Relaxed structures: Na2BrCl

Films of Na2BrCl with (110) faces were cut to different thicknesses. Each has the bulk's composition, and bare surfaces. Indices refer to the conventional cell of the ordered crystal (P4/mmm). On the cubic axes of the simpler crystal in which Cl and Br aren't told apart, (110) is of the type {100}. The in-plane lattice was held at the bulk's, and all atoms relaxed.

The (110) surface of Na2BrCl (P4/mmm), 5.8 Å film, relaxed in PBEsol (GPAW):
8
Lattice="5.7665 0 0 0 5.7718 0 0 0 15.8836" pbc="T T F"
Br 0 0 6.335
Cl 2.883 2.886 6.523
Na 2.883 0 6.637
Na 0 2.886 6.597
Na 2.883 2.886 9.247
Na 0 0 9.287
Cl 2.883 0 9.36
Br 0 2.886 9.549

The (110) surface of Na2BrCl (P4/mmm), 8.7 Å film, relaxed in PBEsol (GPAW):
12
Lattice="5.7665 0 0 0 5.7718 0 0 0 18.7673" pbc="T T F"
Br 0 0 6.35
Na 0 2.886 6.492
Na 2.883 0 6.647
Cl 2.883 2.886 6.566
Na 0 0 9.384
Cl 2.883 0 9.384
Br 0 2.886 9.384
Na 2.883 2.886 9.384
Na 2.883 0 12.121
Cl 2.883 2.886 12.201
Na 0 2.886 12.275
Br 0 0 12.417

The (110) surface of Na2BrCl (P4/mmm), 11.5 Å film, relaxed in PBEsol (GPAW):
16
Lattice="5.7665 0 0 0 5.7718 0 0 0 21.6509" pbc="T T F"
Br 0 0 6.319
Na 0 2.886 6.5
Cl 2.883 2.886 6.58
Na 2.883 0 6.672
Na 0 0 9.309
Cl 2.883 0 9.416
Br 0 2.886 9.397
Na 2.883 2.886 9.385
Cl 2.883 2.886 12.235
Br 0 0 12.253
Na 2.883 0 12.266
Na 0 2.886 12.342
Na 2.883 2.886 14.979
Cl 2.883 0 15.071
Na 0 0 15.151
Br 0 2.886 15.332

The (110) surface of Na2BrCl (P4/mmm), 14.4 Å film, relaxed in PBEsol (GPAW):
20
Lattice="5.7665 0 0 0 5.7718 0 0 0 24.5346" pbc="T T F"
Br 0 0 6.319
Na 0 2.886 6.479
Cl 2.883 2.886 6.584
Na 2.883 0 6.68
Na 0 0 9.315
Cl 2.883 0 9.425
Br 0 2.886 9.369
Na 2.883 2.886 9.403
Br 0 0 12.267
Na 2.883 0 12.267
Na 0 2.886 12.267
Cl 2.883 2.886 12.267
Cl 2.883 0 15.11
Na 2.883 2.886 15.132
Na 0 0 15.22
Br 0 2.886 15.166
Na 2.883 0 17.854
Cl 2.883 2.886 17.95
Na 0 2.886 18.056
Br 0 0 18.216
